Relaxed structures: Pt2NiIn4

Films of Pt2NiIn4 with (10-11) faces were cut to different thicknesses. Each has the bulk's composition, and bare surfaces. Indices refer to the conventional cell of the ordered crystal (R-3m). The in-plane lattice was held at the bulk's, and all atoms relaxed.

Pt2NiIn4 (R-3m), relaxed in PBEsol (VASP):
{"group": "R-3m", "cell": {"a": 4.221, "c": 27.199}, "sites": [["In", "6c", 0, 0, 0.1988], ["In", "6c", 0, 0, 0.3761], ["Ni", "3a", 0, 0, 0], ["Pt", "6c", 0, 0, 0.093]]}

The (10-11) surface of Pt2NiIn4 (R-3m), 3.6 Å film, relaxed in r2SCAN (VASP):
7
Lattice="9.447 -0.0082 0 -0.9512 4.1395 0 0 0 15.7205" pbc="T T F"
In 3.48 0.8 6.855
In 6.769 3.735 7.105
Pt 1.639 2.556 7.751
Ni 8.498 1.953 7.86
Pt 5.909 1.358 7.97
In 0.779 0.179 8.615
In 4.068 3.114 8.866

The (10-11) surface of Pt2NiIn4 (R-3m), 3.6 Å film, relaxed in PBEsol (VASP):
7
Lattice="9.3882 -0.0083 0 -0.9454 4.114 0 0 0 15.7205" pbc="T T F"
In 3.453 0.793 6.866
In 6.734 3.713 7.09
Pt 1.621 2.538 7.765
Ni 8.445 1.941 7.86
Pt 5.88 1.351 7.955
In 0.768 0.176 8.63
In 4.048 3.096 8.855

The (10-11) surface of Pt2NiIn4 (R-3m), 7.2 Å film, relaxed in r2SCAN (VASP):
14
Lattice="9.447 -0.0082 0 -0.9512 4.1395 0 0 0 19.3383" pbc="T T F"
In 3.253 0.747 6.931
In 7.066 3.803 6.906
Pt 6.007 1.38 7.485
Ni 8.57 1.969 7.976
Pt 1.583 2.543 8.168
In 4.299 3.167 8.563
In 0.644 0.148 9.258
In 6.906 1.587 10.081
In 2.3 2.708 10.775
Pt 5.016 3.332 11.17
Ni 7.475 3.897 11.363
Pt 1.543 0.355 11.854
In 4.298 0.988 12.408
In -0.467 2.072 12.432

The (10-11) surface of Pt2NiIn4 (R-3m), 7.2 Å film, relaxed in PBEsol (VASP):
14
Lattice="9.3882 -0.0083 0 -0.9454 4.114 0 0 0 19.3383" pbc="T T F"
In 7.028 3.781 6.932
In 3.25 0.747 6.972
Pt 5.971 1.372 7.487
Ni 8.516 1.957 7.993
Pt 1.573 2.527 8.164
In 4.281 3.149 8.579
In 0.646 0.149 9.261
In 6.857 1.576 10.078
In 2.277 2.689 10.759
Pt 4.985 3.311 11.175
Ni 7.43 3.873 11.345
Pt 1.532 0.352 11.852
In 4.253 0.977 12.366
In -0.47 2.058 12.406

The (10-11) surface of Pt2NiIn4 (R-3m), 10.9 Å film, relaxed in r2SCAN (VASP):
21
Lattice="9.447 -0.0082 0 -0.9512 4.1395 0 0 0 22.9562" pbc="T T F"
In 7.044 3.798 6.898
In 3.259 0.749 7.033
Pt 6.007 1.38 7.496
Ni 8.551 1.965 7.94
Pt 1.564 2.538 8.156
In 4.287 3.164 8.529
In 0.612 0.141 9.237
In 7.047 1.619 10.117
In 2.283 2.704 10.748
Pt 5.082 3.347 11.105
Ni 7.548 3.914 11.478
Pt 1.519 0.349 11.851
In 4.318 0.992 12.208
In -0.447 2.076 12.839
In 5.989 3.555 13.72
In 2.314 0.532 14.427
Pt 5.037 1.157 14.8
Ni 7.497 1.723 15.016
Pt 0.594 2.315 15.46
In 3.341 2.947 15.923
In 8.053 4.029 16.058

The (10-11) surface of Pt2NiIn4 (R-3m), 10.9 Å film, relaxed in PBEsol (VASP):
21
Lattice="9.3882 -0.0083 0 -0.9454 4.114 0 0 0 22.9562" pbc="T T F"
In 7.006 3.776 6.93
In 3.245 0.746 7.066
Pt 5.972 1.372 7.515
Ni 8.5 1.953 7.958
Pt 1.551 2.522 8.167
In 4.261 3.145 8.548
In 0.609 0.14 9.257
In 7.003 1.609 10.127
In 2.267 2.687 10.749
Pt 5.049 3.326 11.105
Ni 7.501 3.889 11.478
Pt 1.511 0.347 11.851
In 4.293 0.986 12.208
In -0.443 2.064 12.829
In 5.951 3.533 13.7
In 2.298 0.528 14.408
Pt 5.008 1.151 14.789
Ni 7.448 1.712 14.998
Pt 0.587 2.301 15.442
In 3.315 2.927 15.891
In 7.996 4.003 16.026
